Relaxed structures: La3Ir2

In La3Ir2, one La atom in 18 (14-fold site) was replaced by Ba or Hf. All runs used one cell of 30 atoms, in which the atoms and the lattice relaxed.

La3Ir2 (R-3), relaxed in HSE12s:
{"group": "R-3", "cell": {"a": 8.94, "c": 17.442}, "sites": [["Ir", "18f", 0.019, 0.618, 0.5702], ["La", "3a", 0, 0, 0], ["La", "6c", 0, 0, 0.1978], ["La", "18f", 0.014, 0.2685, 0.5944]]}

Ba substituting for La (14-fold site) in La3Ir2 (R-3), 1 in 18, relaxed in r2SCAN:
{"group": "R-3", "cell": {"a": 8.93, "c": 35.084}, "sites": [["Ba", "3a", 0, 0, 0], ["Ir", "18f", 0.0041, 0.6252, 0.7154], ["Ir", "18f", 0.0128, 0.6137, 0.2139], ["La", "3b", 0, 0, 0.5], ["La", "6c", 0, 0, 0.0985], ["La", "6c", 0, 0, 0.4018], ["La", "18f", 0.0089, 0.2681, 0.7028], ["La", "18f", 0.0124, 0.2679, 0.2031]]}

Ba substituting for La (14-fold site) in La3Ir2 (R-3), 1 in 18, relaxed in PBEsol:
{"group": "R-3", "cell": {"a": 8.828, "c": 34.328}, "sites": [["Ba", "3a", 0, 0, 0], ["Ir", "18f", 0.0065, 0.6216, 0.7158], ["Ir", "18f", 0.0142, 0.6128, 0.2143], ["La", "3b", 0, 0, 0.5], ["La", "6c", 0, 0, 0.0986], ["La", "6c", 0, 0, 0.4015], ["La", "18f", 0.0095, 0.2657, 0.703], ["La", "18f", 0.0117, 0.2641, 0.2032]]}

Ba substituting for La (14-fold site) in La3Ir2 (R-3), 1 in 18, relaxed in r2SCAN+SOC:
{"group": "R-3", "cell": {"a": 8.927, "c": 35.108}, "sites": [["Ba", "3a", 0, 0, 0], ["Ir", "18f", 0.004, 0.3809, 0.7158], ["Ir", "18f", 0.0125, 0.4004, 0.2143], ["La", "3b", 0, 0, 0.5], ["La", "6c", 0, 0, 0.0984], ["La", "6c", 0, 0, 0.4019], ["La", "18f", 0.009, 0.7399, 0.7028], ["La", "18f", 0.012, 0.7437, 0.203]]}

Ba substituting for La (14-fold site) in La3Ir2 (R-3), 1 in 18, relaxed in HSE06:
{"group": "R-3", "cell": {"a": 8.928, "c": 35.028}, "sites": [["Ba", "3a", 0, 0, 0], ["Ir", "18f", 0.0056, 0.6248, 0.7159], ["Ir", "18f", 0.0148, 0.6132, 0.2146], ["La", "3b", 0, 0, 0.5], ["La", "6c", 0, 0, 0.0987], ["La", "6c", 0, 0, 0.4014], ["La", "18f", 0.0101, 0.2679, 0.7025], ["La", "18f", 0.0137, 0.2682, 0.2029]]}

Hf substituting for La (14-fold site) in La3Ir2 (R-3), 1 in 18, relaxed in r2SCAN:
{"group": "R-3", "cell": {"a": 8.927, "c": 34.579}, "sites": [["Hf", "3a", 0, 0, 0], ["Ir", "18f", 0.0213, 0.4, 0.2151], ["Ir", "18f", 0.0389, 0.43, 0.7112], ["La", "3b", 0, 0, 0.5], ["La", "6c", 0, 0, 0.0985], ["La", "6c", 0, 0, 0.4003], ["La", "18f", 0.014, 0.7459, 0.2035], ["La", "18f", 0.0198, 0.7516, 0.7037]]}

Hf substituting for La (14-fold site) in La3Ir2 (R-3), 1 in 18, relaxed in PBEsol:
{"group": "R-3", "cell": {"a": 8.805, "c": 33.899}, "sites": [["Hf", "3a", 0, 0, 0], ["Ir", "18f", 0.0213, 0.404, 0.2156], ["Ir", "18f", 0.037, 0.4279, 0.7117], ["La", "3b", 0, 0, 0.5], ["La", "6c", 0, 0, 0.0993], ["La", "6c", 0, 0, 0.3996], ["La", "18f", 0.013, 0.7491, 0.2036], ["La", "18f", 0.0173, 0.7538, 0.7037]]}

Hf substituting for La (14-fold site) in La3Ir2 (R-3), 1 in 18, relaxed in r2SCAN+SOC:
{"group": "R-3", "cell": {"a": 8.935, "c": 34.515}, "sites": [["Hf", "3a", 0, 0, 0], ["Ir", "18f", 0.0206, 0.401, 0.2156], ["Ir", "18f", 0.0384, 0.4314, 0.7116], ["La", "3b", 0, 0, 0.5], ["La", "6c", 0, 0, 0.0988], ["La", "6c", 0, 0, 0.4003], ["La", "18f", 0.0141, 0.745, 0.2034], ["La", "18f", 0.0201, 0.7516, 0.7036]]}

Hf substituting for La (14-fold site) in La3Ir2 (R-3), 1 in 18, relaxed in HSE06:
{"group": "R-3", "cell": {"a": 8.979, "c": 34.421}, "sites": [["Hf", "3a", 0, 0, 0], ["Ir", "18f", 0.0234, 0.3995, 0.2158], ["Ir", "18f", 0.042, 0.4346, 0.7125], ["La", "3b", 0, 0, 0.5], ["La", "6c", 0, 0, 0.0992], ["La", "6c", 0, 0, 0.4002], ["La", "18f", 0.0157, 0.7438, 0.2025], ["La", "18f", 0.0244, 0.7512, 0.7027]]}

Hf substituting for La (14-fold site) in La3Ir2 (R-3), 1 in 18, relaxed in HSE12s:
{"group": "R-3", "cell": {"a": 9.006, "c": 34.309}, "sites": [["Hf", "3a", 0, 0, 0], ["Ir", "18f", 0.024, 0.4022, 0.2161], ["Ir", "18f", 0.0436, 0.4381, 0.7126], ["La", "3b", 0, 0, 0.5], ["La", "6c", 0, 0, 0.0997], ["La", "6c", 0, 0, 0.3996], ["La", "18f", 0.0175, 0.7459, 0.2026], ["La", "18f", 0.0264, 0.7535, 0.7028]]}
